Computed properties of Zr2Fe2In (P4/mbm)

This crystal was modelled from Ti2Co2In (P4/mbm) by replacing Co by Ni, then replacing Ni by Fe, then replacing Ti by Zr.

We optimised the atoms and lattice with plane-wave PBEsol in VASP, keeping the symmetry. We then ran TM (VASP) on the result. For comparison we relaxed it with the machine-learned potential MACE-MPA-0.

Computing times, on virtual CPUs of a shared Intel Xeon server
Method | k-points | One run
PBEsol (VASP) | 5×5×10 | not given
TM (VASP) | 5×5×10 | not given
r2SCAN (VASP) | 5×5×10 | not given
MACE-MPA-0 | n/a | under 1 s on 1 CPU
PBEsol+DMFT (w2dynamics) | 10×6×6 | 11 min on 8 CPUs
One run is the wall time to compute the 10-atom cell from scratch, at fixed geometry with those k-points, plus any analysis of its bands, orbitals and charges, which differs between methods. DMFT's k-points and times are for primitive cells, which can have fewer atoms, and one run covers its bands and all the iterations of its loop.

The anisotropy is the energy with the spins across an axis, as a mean over such directions, less that with them along it. Here that axis is the crystal's main axis of symmetry. It is the spin-orbit part alone, with no dipolar or shape energy, for a perfectly ordered crystal at 0 K, from the magnetic force theorem on a finer k-mesh than the one listed (in the first method, 9×9×19). In tests on 17 metals, PBEsol gave the measured sign for 16, but came within a factor of two for only 10. TM is Tao and Mo's meta-GGA, which comes from an expansion of the density matrix. The spins were started parallel, and another order may lie lower.

Formation energy (eV/atom): PBEsol gives −0.234, MACE-MPA-0 gives −0.199
Spin moment per atom (μB): PBEsol gives 0.51, TM gives 0.58
Volume per atom (Å³): PBEsol gives 16.98, MACE-MPA-0 gives 17.42
Magnetocrystalline anisotropy (positive for an easy axis), in meV/atom: PBEsol gives 0.069

It has no band gap in PBEsol, and the states at the Fermi level are mainly Fe d and Zr d. Dynamical mean-field theory (PBEsol+DMFT in w2dynamics; U = 6.6 eV and J = 0.82 eV on Fe d) describes the paramagnet at 600 K. Such results depend on U and J. The paramagnet is a metal whose quasiparticles are damped, so its mass enhancement is rough. It has a mass enhancement of 2.0 and unscreened d moments of up to 0.9 μB.

At 0 K, MACE-MPA-0 finds it unstable, with imaginary vibration in a supercell of 40 atoms (down to 56i cm⁻¹).

The crystal is tetragonal (P4/mbm). Its primitive cell in POSCAR format:
Zr2Fe2In
1.0
7.082 0 0
0 7.082 0
0 0 3.3856
Zr Fe In
4 4 2
Direct
0.1802 0.6802 0
0.8198 0.3198 0
0.3198 0.1802 0
0.6802 0.8198 0
0.389 0.889 0.5
0.611 0.111 0.5
0.111 0.389 0.5
0.889 0.611 0.5
0 0 0.5
0.5 0.5 0.5